Relaxed structures: In2Ga3Al3N8

The amount of Cd in In2Ga3Al3N8 was varied, by putting it in place of one Al atom (site 1 of 3) in cells of 48 and 32 atoms. In each cell the atoms and the lattice relaxed.

In2Ga3Al3N8 (R3m), relaxed in r2SCAN+D3(BJ):
{"group": "R3m", "cell": {"a": 3.002, "c": 59.349}, "sites": [["Al", "3a", 0, 0, 0.439], ["Al", "3a", 0, 0, 0.8112], ["Al", "3a", 0, 0, 0.9381], ["Ga", "3a", 0, 0, 0.3112], ["Ga", "3a", 0, 0, 0.565], ["Ga", "3a", 0, 0, 0.6853], ["In", "3a", 0, 0, 0.0626], ["In", "3a", 0, 0, 0.1876], ["N", "3a", 0, 0, 0.1251], ["N", "3a", 0, 0, 0.2523], ["N", "3a", 0, 0, 0.3718], ["N", "3a", 0, 0, 0.4965], ["N", "3a", 0, 0, 0.6238], ["N", "3a", 0, 0, 0.7538], ["N", "3a", 0, 0, 0.8785], ["N", "3a", 0, 0, 0.9982]]}

In2Ga3Al3N8 (R3m), relaxed in r2SCANh:
{"group": "R3m", "cell": {"a": 3.004, "c": 59.363}, "sites": [["Al", "3a", 0, 0, 0.0619], ["Al", "3a", 0, 0, 0.1887], ["Al", "3a", 0, 0, 0.561], ["Ga", "3a", 0, 0, 0.3147], ["Ga", "3a", 0, 0, 0.435], ["Ga", "3a", 0, 0, 0.6888], ["In", "3a", 0, 0, 0.8124], ["In", "3a", 0, 0, 0.9374], ["N", "3a", 0, 0, 0.0018], ["N", "3a", 0, 0, 0.1216], ["N", "3a", 0, 0, 0.2463], ["N", "3a", 0, 0, 0.3761], ["N", "3a", 0, 0, 0.5034], ["N", "3a", 0, 0, 0.6282], ["N", "3a", 0, 0, 0.7477], ["N", "3a", 0, 0, 0.8749]]}

In2Ga3Al3N8 (R3m), relaxed in HSE06:
{"group": "R3m", "cell": {"a": 3.006, "c": 59.381}, "sites": [["Al", "3a", 0, 0, 0.439], ["Al", "3a", 0, 0, 0.8113], ["Al", "3a", 0, 0, 0.9381], ["Ga", "3a", 0, 0, 0.3112], ["Ga", "3a", 0, 0, 0.5649], ["Ga", "3a", 0, 0, 0.6853], ["In", "3a", 0, 0, 0.0627], ["In", "3a", 0, 0, 0.1876], ["N", "3a", 0, 0, 0.1251], ["N", "3a", 0, 0, 0.2523], ["N", "3a", 0, 0, 0.3719], ["N", "3a", 0, 0, 0.4966], ["N", "3a", 0, 0, 0.6238], ["N", "3a", 0, 0, 0.7537], ["N", "3a", 0, 0, 0.8784], ["N", "3a", 0, 0, 0.9982]]}

Cd substituting for Al (site 1 of 3) in In2Ga3Al3N8 (R3m), 11.1% Cd, relaxed in r2SCAN:
48
Lattice="-4.5574 -2.6312 -0.0003 4.5573 -2.6311 0.0001 1.52 0.8776 19.9523" pbc="T T T"
Ga -3.049 -1.76 1.08
Ga 0.011 -1.76 1.08
Ga 3.039 -1.741 1.08
N 0 -3.508 2.229
N 1.52 -0.877 2.229
N -1.519 -0.877 2.292
In -1.519 -2.617 3.7
In 1.531 -2.638 3.7
In -0.012 -0.007 3.7
N -3.17 -1.83 5.117
N 0.132 -1.83 5.117
N 3.038 -1.601 5.117
Al 0 -3.508 6.348
Cd -1.519 -0.877 6.326
Al 1.519 -0.877 6.348
N -1.519 -2.772 7.579
N 1.397 -2.561 7.579
N 0.122 0.071 7.579
Al -3.036 -1.753 8.7
Al -0.002 -1.752 8.701
Al 3.039 -1.757 8.701
N -1.52 -0.877 9.765
N -0.001 -3.509 9.854
N 1.518 -0.878 9.855
In -1.519 -2.629 11.263
In 1.521 -2.632 11.263
In -0.002 -0.001 11.263
N 3.041 -1.759 12.706
N -3.031 -1.75 12.708
N -0.003 -1.75 12.706
Ga 0.001 -3.507 13.876
Ga -1.517 -0.876 13.876
Ga 1.521 -0.877 13.876
N -1.52 -2.634 15.112
N 1.516 -2.63 15.112
N 0.001 0.001 15.115
Al -3.038 -1.754 16.241
Al 0.001 -1.753 16.241
Al 3.039 -1.754 16.241
N 0.001 -3.504 17.379
N -1.522 -0.879 17.377
N 1.523 -0.878 17.38
Ga -1.518 -2.63 18.603
Ga 1.52 -2.631 18.603
Ga 0.001 0 18.613
N -3.046 -1.758 19.814
N 3.048 -1.758 19.814
N 0.001 -1.743 19.814

Cd substituting for Al (site 1 of 3) in In2Ga3Al3N8 (R3m), 11.1% Cd, relaxed in PBEsol:
48
Lattice="-4.5574 -2.6312 -0.0007 4.557 -2.6305 0.0004 1.5215 0.8784 19.9507" pbc="T T T"
Ga -3.047 -1.759 1.081
Ga 0.012 -1.759 1.081
Ga 3.04 -1.74 1.081
N 0.001 -3.507 2.227
N 1.521 -0.876 2.227
N -1.517 -0.876 2.291
In -1.518 -2.616 3.701
In 1.532 -2.637 3.701
In -0.012 -0.007 3.701
N -3.169 -1.83 5.122
N 0.133 -1.83 5.122
N 3.039 -1.601 5.123
Al 0 -3.507 6.348
Cd -1.518 -0.877 6.326
Al 1.52 -0.877 6.348
N -1.519 -2.766 7.579
N 1.402 -2.563 7.579
N 0.118 0.068 7.579
Al 3.039 -1.761 8.699
Al -3.031 -1.75 8.697
Al -0.006 -1.749 8.699
N -0.001 -3.508 9.848
N -1.519 -0.877 9.764
N 1.519 -0.877 9.849
In -1.519 -2.629 11.26
In 1.521 -2.631 11.26
In -0.001 -0.001 11.26
N 3.041 -1.758 12.708
N -3.031 -1.75 12.708
N -0.003 -1.749 12.707
Ga 0.001 -3.507 13.873
Ga -1.517 -0.876 13.874
Ga 1.521 -0.876 13.874
N -1.519 -2.633 15.111
N 1.517 -2.629 15.112
N 0.002 0.001 15.115
Al -3.037 -1.753 16.239
Al 0.002 -1.753 16.239
Al 3.04 -1.753 16.239
N 0 -3.504 17.377
N -1.522 -0.879 17.375
N 1.523 -0.878 17.377
Ga -1.515 -2.629 18.602
Ga 1.523 -2.629 18.602
Ga 0.003 0.002 18.61
N -3.045 -1.758 19.813
N 3.049 -1.758 19.813
N 0.002 -1.742 19.812

Cd substituting for Al (site 1 of 3) in In2Ga3Al3N8 (R3m), 11.1% Cd, relaxed in r2SCAN+D3(BJ):
48
Lattice="-4.5398 -2.621 0.0003 4.5401 -2.6217 -0.0002 1.5122 0.8731 19.8838" pbc="T T T"
Ga -3.038 -1.754 1.075
Ga 0.01 -1.754 1.075
Ga 3.026 -1.736 1.074
N 0 -3.495 2.222
N 1.513 -0.874 2.221
N -1.513 -0.874 2.282
In -1.514 -2.607 3.687
In 1.525 -2.629 3.687
In -0.014 -0.008 3.687
N -3.158 -1.823 5.101
N 0.13 -1.824 5.1
N 3.026 -1.597 5.1
Al -0.001 -3.495 6.33
Cd -1.514 -0.874 6.306
Al 1.513 -0.874 6.33
N -1.514 -2.762 7.554
N 1.391 -2.552 7.553
N 0.121 0.07 7.554
Al 3.027 -1.752 8.672
Al -3.024 -1.746 8.671
Al -0.003 -1.746 8.672
N -1.515 -0.875 9.732
N -0.002 -3.497 9.82
N 1.511 -0.876 9.82
In -1.514 -2.619 11.225
In 1.515 -2.623 11.225
In -0.002 -0.001 11.225
N 3.031 -1.751 12.663
N -3.017 -1.742 12.667
N 0 -1.742 12.663
Ga 0.002 -3.494 13.83
Ga -1.511 -0.872 13.83
Ga 1.516 -0.873 13.83
N -1.517 -2.626 15.061
N 1.507 -2.622 15.061
N -0.002 -0.001 15.064
Al -3.027 -1.748 16.186
Al 0 -1.748 16.186
Al 3.027 -1.748 16.186
N 0 -3.492 17.319
N -1.517 -0.876 17.318
N 1.516 -0.876 17.319
Ga -1.516 -2.622 18.539
Ga 1.511 -2.623 18.539
Ga -0.002 -0.001 18.547
N -3.035 -1.752 19.745
N 3.035 -1.753 19.745
N 0 -1.738 19.745

Cd substituting for Al (site 1 of 3) in In2Ga3Al3N8 (R3m), 16.7% Cd, spin-polarized, relaxed in r2SCAN:
32
Lattice="3.0335 0 0 -1.5168 -2.6271 0 -1.5168 0.8757 -40.403" pbc="T T T"
N 0 -1.751 -40.384
Ga -1.517 -0.876 -39.174
N 0 0 -37.993
In 0 -1.751 -36.56
N -1.517 -0.876 -35.107
Al 0 0 -34.004
N 0 -1.751 -32.845
Al -1.517 -0.876 -31.688
N 0 0 -30.582
In 0 -1.751 -29.132
N -1.517 -0.876 -27.696
Ga 0 0 -26.518
N 0 -1.751 -25.288
Al -1.517 -0.876 -24.152
N 0 0 -23.023
Ga 0 -1.751 -21.785
N -1.517 -0.876 -20.588
Ga 0 0 -19.352
N 0 -1.751 -18.202
In 1.517 -0.876 -16.718
N 0 0 -15.382
Cd 0 -1.751 -13.764
N 1.517 -0.876 -12.149
Al 0 0 -11.176
N 0 -1.751 -9.957
In 1.517 -0.876 -8.556
N 0 0 -7.088
Ga 0 -1.751 -5.931
N 1.517 -0.876 -4.681
Al 0 0 -3.562
N 0 -1.751 -2.418
Ga 1.517 -0.876 -1.196

Cd substituting for Al (site 1 of 3) in In2Ga3Al3N8 (R3m), 16.7% Cd, spin-polarized, relaxed in PBEsol:
32
Lattice="3.0334 0 0 -1.5167 -2.627 0 -1.5167 0.8757 -40.3727" pbc="T T T"
N 0 -1.751 -40.36
Ga -1.517 -0.876 -39.149
N 0 0 -37.971
In 0 -1.751 -36.536
N -1.517 -0.876 -35.08
Al 0 0 -33.98
N 0 -1.751 -32.819
Al -1.517 -0.876 -31.663
N 0 0 -30.559
In 0 -1.751 -29.107
N -1.517 -0.876 -27.668
Ga 0 0 -26.492
N 0 -1.751 -25.261
Al -1.517 -0.876 -24.126
N 0 0 -22.997
Ga 0 -1.751 -21.758
N -1.517 -0.876 -20.561
Ga 0 0 -19.322
N 0 -1.751 -18.176
In 1.517 -0.876 -16.682
N 0 0 -15.35
Cd 0 -1.751 -13.754
N 1.517 -0.876 -12.155
Al 0 0 -11.177
N 0 -1.751 -9.969
In 1.517 -0.876 -8.563
N 0 0 -7.094
Ga 0 -1.751 -5.937
N 1.517 -0.876 -4.689
Al 0 0 -3.569
N 0 -1.751 -2.426
Ga 1.517 -0.876 -1.202

Cd substituting for Al (site 1 of 3) in In2Ga3Al3N8 (R3m), 16.7% Cd, spin-polarized, relaxed in r2SCAN+D3(BJ):
32
Lattice="3.0223 0 0 -1.5112 -2.6174 0 -1.5112 0.8725 -40.2588" pbc="T T T"
N 0 -1.745 -40.241
Ga -1.511 -0.872 -39.035
N 0 0 -37.859
In 0 -1.745 -36.43
N -1.511 -0.872 -34.981
Al 0 0 -33.882
N 0 -1.745 -32.727
Al -1.511 -0.872 -31.576
N 0 0 -30.473
In 0 -1.745 -29.028
N -1.511 -0.872 -27.595
Ga 0 0 -26.422
N 0 -1.745 -25.196
Al -1.511 -0.872 -24.065
N 0 0 -22.939
Ga 0 -1.745 -21.707
N -1.511 -0.872 -20.513
Ga 0 0 -19.284
N 0 -1.745 -18.135
In 1.511 -0.872 -16.657
N 0 0 -15.322
Cd 0 -1.745 -13.715
N 1.511 -0.872 -12.111
Al 0 0 -11.135
N 0 -1.745 -9.927
In 1.511 -0.872 -8.525
N 0 0 -7.065
Ga 0 -1.745 -5.908
N 1.511 -0.872 -4.667
Al 0 0 -3.549
N 0 -1.745 -2.411
Ga 1.511 -0.872 -1.192

Cd substituting for Al (site 1 of 3) in In2Ga3Al3N8 (R3m), 16.7% Cd, spin-polarized, relaxed in HSE06:
32
Lattice="3.0269 0 0 -1.5135 -2.6214 0 -1.5135 0.8738 -40.3088" pbc="T T T"
N 0 -1.748 -40.284
Ga -1.513 -0.874 -39.079
N 0 0 -37.895
In 0 -1.748 -36.474
N -1.513 -0.874 -35.027
Al 0 0 -33.927
N 0 -1.748 -32.766
Al -1.513 -0.874 -31.619
N 0 0 -30.506
In 0 -1.748 -29.071
N -1.513 -0.874 -27.637
Ga 0 0 -26.466
N 0 -1.748 -25.233
Al -1.513 -0.874 -24.106
N 0 0 -22.966
Ga 0 -1.748 -21.746
N -1.513 -0.874 -20.537
Ga 0 0 -19.322
N 0 -1.748 -18.152
In 1.513 -0.874 -16.703
N 0 0 -15.345
Cd 0 -1.748 -13.71
N 1.513 -0.874 -12.123
Al 0 0 -11.135
N 0 -1.748 -9.93
In 1.513 -0.874 -8.527
N 0 0 -7.077
Ga 0 -1.748 -5.911
N 1.513 -0.874 -4.673
Al 0 0 -3.549
N 0 -1.748 -2.408
Ga 1.513 -0.874 -1.19
